AlGa2F9 (P-3m1)

AlGa2F9 was built from AlF3 (Pm-3m) by replacing 66.7% of the Al by Ga in an ordered pattern.

We optimised the atoms and lattice with plane-wave PBEsol in VASP, keeping the symmetry. We then ran r2SCAN (GPAW) on the result. For comparison we relaxed it with the machine-learned potential SevenNet-0.

Computing times, on virtual CPUs of a shared Intel Xeon server
Method | k-points | One run
PBEsol (VASP) | 6×6×4 | not given
r2SCAN (GPAW) | 6×6×4 | 4.5 min on 2 CPUs
SevenNet-0 | n/a | under 1 s on 1 CPU
One run is the wall time to compute the 12-atom cell from scratch, at fixed geometry with those k-points, plus any analysis of its bands, orbitals and charges, which differs between methods.

A machine-learned potential finds that this structure, once disturbed, distorts and gains at least 11 meV per atom.

The crystal is trigonal (P-3m1). Its primitive cell in extended XYZ format, in Å:
12
Lattice="3.7205 0 3.7205 0 3.7205 3.7205 -3.7259 -3.7259 3.7259" pbc="T T T"
F -0.001 -0.001 1.861
F -0.01 -0.01 5.635
F 0.003 0.003 9.255
F 0.003 -1.814 7.438
F -0.001 1.859 3.721
F -0.01 1.806 7.452
F -1.814 0.003 7.438
F 1.859 -0.001 3.721
F 1.806 -0.01 7.452
Ga -3.703 -3.703 3.703
Ga -0.025 -0.025 3.745
Al -0.004 -0.004 7.445

Property | PBEsol | SevenNet-0 | r2SCAN
Band gap (eV) | 5.13 | n/a | 6.09
Formation energy (eV/atom) | −2.927 | −2.872 | n/a
Volume per atom (Å³) | 12.89 | 13.31 | n/a
Mean static permittivity | 5.9 | n/a | n/a
Bulk modulus (GPa) | 123 | 113 | n/a

In PBEsol the gap is indirect; the valence edge is mainly F p; the conduction edge is mainly Ga s and F s.

At 0 K, PBEsol finds no imaginary vibration at the zone centre, though SevenNet-0 finds it unstable, with imaginary vibration in a supercell of 48 atoms (down to 66i cm⁻¹).